Relaxed structures: Mg2STe

One point defect at a time was put into Mg2STe: Te vacancy; S interstitial; Cu interstitial. The perfect cell has 64 atoms. Its lattice was held, and the atoms relaxed.

A neutral Te vacancy in Mg2STe (R3m), 64-atom cell, relaxed in r2SCAN:
{"group": "R3m", "cell": {"a": 17.096, "c": 21.13}, "sites": [["Mg", "3a", 0, 0, 0.2506], ["Mg", "3a", 0, 0, 0.7163], ["Mg", "9b", 0.0034, 0.5017, 0.7293], ["Mg", "9b", 0.0641, 0.1283, 0.9154], ["Mg", "9b", 0.0839, 0.1677, 0.3968], ["Mg", "9b", 0.1652, 0.0826, 0.0655], ["Mg", "9b", 0.1678, 0.3355, 0.5834], ["Mg", "9b", 0.1687, 0.0843, 0.582], ["Mg", "18c", 0.0016, 0.251, 0.7329], ["Mg", "18c", 0.081, 0.4105, 0.9165], ["S", "3a", 0, 0, 0.3667], ["S", "9b", 0.0818, 0.1635, 0.0316], ["S", "9b", 0.1654, 0.0827, 0.6992], ["S", "9b", 0.1669, 0.3339, 0.6997], ["S", "18c", 0.0817, 0.4149, 0.0329], ["Te", "9b", 0.0027, 0.5014, 0.8626], ["Te", "9b", 0.084, 0.1681, 0.5296], ["Te", "9b", 0.168, 0.084, 0.1977], ["Te", "18c", 0.0025, 0.2401, 0.8647]]}

A neutral Te vacancy in Mg2STe (R3m), 64-atom cell, relaxed in PBEsol:
{"group": "R3m", "cell": {"a": 17.025, "c": 21.068}, "sites": [["Mg", "3a", 0, 0, 0.5008], ["Mg", "3a", 0, 0, 0.9666], ["Mg", "9b", 0.0033, 0.5016, 0.9789], ["Mg", "9b", 0.0635, 0.127, 0.1654], ["Mg", "9b", 0.0838, 0.1677, 0.6464], ["Mg", "9b", 0.1652, 0.0826, 0.3151], ["Mg", "9b", 0.1678, 0.3355, 0.8335], ["Mg", "9b", 0.1689, 0.0844, 0.8324], ["Mg", "18c", 0.0016, 0.2511, 0.9829], ["Mg", "18c", 0.0809, 0.4102, 0.1667], ["S", "3a", 0, 0, 0.617], ["S", "9b", 0.0818, 0.1636, 0.2815], ["S", "9b", 0.1658, 0.0829, 0.9498], ["S", "9b", 0.167, 0.3339, 0.95], ["S", "18c", 0.0818, 0.415, 0.2832], ["Te", "9b", 0.003, 0.5015, 0.1123], ["Te", "9b", 0.084, 0.168, 0.7793], ["Te", "9b", 0.1681, 0.084, 0.4473], ["Te", "18c", 0.0029, 0.2396, 0.1147]]}

A neutral S interstitial in Mg2STe (R3m), 64-atom cell, relaxed in r2SCAN:
65
Lattice="0 -9.8705 7.0435 -8.5481 -4.9353 -7.0435 8.5481 -4.9353 -7.0435" pbc="T T T"
Mg -2.076 -11.109 -10.217
Mg 2.294 -10.93 -10.227
Mg 0.004 -7.384 -10.232
Mg 4.332 -7.435 -10.155
Mg -4.291 -7.412 -10.084
S 0.217 -12.121 -9.55
S 2.155 -8.547 -9.562
S -2.116 -8.637 -9.533
Mg 0.091 -12.297 -7.104
Mg -2.135 -8.629 -7.089
Mg 2.092 -8.599 -7.127
Mg 4.302 -4.96 -7.068
Mg -2.214 -16.084 -6.777
Te 4.245 -9.832 -6.059
Te 0.074 -17.264 -5.983
Te -2.092 -13.513 -5.983
Te -4.304 -9.854 -5.967
Te -6.412 -6.203 -5.967
Te 2.182 -13.546 -5.918
Te -0.008 -9.845 -5.914
Te -2.125 -6.162 -5.943
Te 2.139 -6.164 -5.93
Te 6.459 -6.219 -5.948
Te 7.058 -10.731 -3.736
Mg -7.736 -9.402 -3.465
Mg 6.342 -13.703 -3.224
Mg -2.119 -13.578 -3.188
Mg -6.385 -13.517 -3.174
Mg 4.126 -9.864 -3.224
Mg -4.045 -9.822 -3.183
Mg -2.057 -6.123 -3.153
Mg 2.131 -13.575 -3.129
Mg 0.001 -9.804 -3.111
Mg 2.158 -6.157 -3.148
Mg 0.021 -2.455 -3.148
S 4.227 -14.905 -2.474
S -4.264 -14.787 -2.489
S -0.007 -14.81 -2.496
S -2.05 -11.134 -2.518
S 2.027 -11.096 -2.474
S -6.114 -11.025 -2.507
S -4.197 -7.358 -2.54
S 4.3 -7.402 -2.514
S 0.033 -7.337 -2.408
S -2.064 -3.705 -2.408
S 2.118 -3.713 -2.447
S 5.544 -11.605 -1.974
Mg -2.127 -11.163 -0.084
Mg -6.33 -11.046 -0.061
Mg -4.254 -7.391 -0.088
Mg 4.28 -7.4 -0.07
Mg -4.266 -14.808 -0.045
Mg 0.012 -14.799 -0.045
Mg 2.129 -11.068 -0.025
Mg 2.04 -3.758 -0.026
Mg 0.003 -7.177 0.069
Mg -1.94 -3.812 0.069
S 0.118 -4.867 0.946
Te -2.118 -8.681 0.984
Te -4.256 -12.358 1.129
Te 0.005 -12.339 1.114
Te 2.118 -8.57 1.095
Te 4.156 -12.406 1.261
S 0.014 -9.849 4.529
Mg 0.005 -9.867 6.974

A neutral S interstitial in Mg2STe (R3m), 64-atom cell, relaxed in PBEsol:
65
Lattice="0 -9.8295 7.0227 -8.5126 -4.9148 -7.0227 8.5126 -4.9148 -7.0227" pbc="T T T"
Mg -2.067 -11.069 -10.18
Mg 2.287 -10.88 -10.186
Mg -0.005 -7.352 -10.199
Mg 4.318 -7.408 -10.11
Mg -4.273 -7.382 -10.049
S 0.213 -12.067 -9.525
S -2.111 -8.605 -9.512
S 2.141 -8.503 -9.541
Mg 0.099 -12.242 -7.084
Mg -2.133 -8.595 -7.071
Mg 2.068 -8.557 -7.111
Mg -2.19 -16.009 -6.781
Te 0.083 -17.192 -5.96
Te -2.078 -13.448 -5.96
Te 4.219 -9.788 -6.037
Te 2.176 -13.488 -5.885
Te -4.295 -9.816 -5.937
Te -0.015 -9.802 -5.881
Te -6.392 -6.183 -5.937
Te 6.431 -6.193 -5.923
Te -2.117 -6.137 -5.917
Te 2.136 -6.132 -5.906
Te 7.028 -10.687 -3.78
Mg -7.693 -9.357 -3.468
Mg 6.318 -13.648 -3.216
Mg -6.363 -13.457 -3.157
Mg -2.113 -13.529 -3.176
Mg -4.023 -9.781 -3.163
Mg 4.109 -9.821 -3.216
Mg 2.126 -13.517 -3.106
Mg -0.001 -9.758 -3.088
Mg -2.047 -6.096 -3.137
Mg 2.152 -6.133 -3.133
Mg 0.02 -2.442 -3.133
S 4.21 -14.842 -2.476
S -4.251 -14.727 -2.49
S -0.007 -14.749 -2.495
S -2.037 -11.096 -2.519
S -6.087 -10.984 -2.502
S 2.021 -11.049 -2.476
S 4.284 -7.371 -2.516
S -4.18 -7.328 -2.539
S 0.034 -7.306 -2.399
S -2.054 -3.689 -2.399
S 2.108 -3.698 -2.447
S 5.512 -11.562 -1.988
Mg -2.12 -11.132 -0.088
Mg -6.296 -10.995 -0.061
Mg -4.236 -7.361 -0.091
Mg 4.261 -7.372 -0.075
Mg -4.254 -14.751 -0.048
Mg 4.291 -14.76 -0.034
Mg 0.012 -14.738 -0.048
Mg 2.132 -11.02 -0.034
Mg 2.027 -3.744 -0.029
Mg -0.002 -7.152 0.074
Mg -1.939 -3.798 0.074
Te -2.111 -8.654 0.986
S 0.108 -4.853 0.959
Te -4.24 -12.314 1.141
Te 0.014 -12.286 1.117
Te 2.109 -8.536 1.099
Te 4.151 -12.348 1.256
S 0.015 -9.806 4.506
Mg 0.003 -9.825 6.948

A neutral Cu interstitial in Mg2STe (R3m), 64-atom cell, relaxed in r2SCAN:
{"group": "R3m", "cell": {"a": 17.096, "c": 21.13}, "sites": [["Cu", "3a", 0, 0, 0.9812], ["Mg", "3a", 0, 0, 0.2288], ["Mg", "3a", 0, 0, 0.7493], ["Mg", "9b", 0.0007, 0.5003, 0.2279], ["Mg", "9b", 0.0832, 0.1663, 0.4152], ["Mg", "9b", 0.0862, 0.1724, 0.8928], ["Mg", "9b", 0.1659, 0.083, 0.5627], ["Mg", "9b", 0.1686, 0.3371, 0.0834], ["Mg", "9b", 0.1689, 0.0845, 0.0822], ["Mg", "18c", 0.0002, 0.2497, 0.2286], ["Mg", "18c", 0.0003, 0.2506, 0.748], ["S", "3a", 0, 0, 0.8684], ["S", "9b", 0, 0.5, 0.8649], ["S", "9b", 0.0832, 0.1664, 0.5309], ["S", "9b", 0.1663, 0.0831, 0.1972], ["S", "18c", 0.0824, 0.4157, 0.5304], ["Te", "3a", 0, 0, 0.3605], ["Te", "9b", 0, 0.5, 0.3598], ["Te", "9b", 0.0837, 0.1674, 0.0261], ["Te", "9b", 0.1664, 0.0832, 0.6951], ["Te", "18c", 0.0834, 0.4165, 0.0272]]}

A neutral Cu interstitial in Mg2STe (R3m), 64-atom cell, relaxed in PBEsol:
{"group": "R3m", "cell": {"a": 17.025, "c": 21.068}, "sites": [["Cu", "3a", 0, 0, 0.9863], ["Mg", "3a", 0, 0, 0.2317], ["Mg", "3a", 0, 0, 0.7539], ["Mg", "9b", 0.0007, 0.5004, 0.2308], ["Mg", "9b", 0.0831, 0.1662, 0.4189], ["Mg", "9b", 0.0861, 0.1721, 0.8958], ["Mg", "9b", 0.1658, 0.0829, 0.5662], ["Mg", "9b", 0.1685, 0.0842, 0.0853], ["Mg", "9b", 0.1689, 0.3377, 0.0875], ["Mg", "18c", 0.0005, 0.2507, 0.7517], ["Mg", "18c", 0.0839, 0.4172, 0.8983], ["S", "3a", 0, 0, 0.8734], ["S", "9b", 0.0831, 0.1662, 0.5349], ["S", "9b", 0.1662, 0.0831, 0.2007], ["S", "9b", 0.1667, 0.3334, 0.2026], ["S", "18c", 0.0823, 0.4156, 0.5343], ["Te", "3a", 0, 0, 0.3634], ["Te", "9b", 0.0841, 0.1682, 0.0289], ["Te", "9b", 0.1661, 0.0831, 0.6986], ["Te", "9b", 0.1667, 0.3334, 0.696], ["Te", "18c", 0.0834, 0.4165, 0.0302]]}
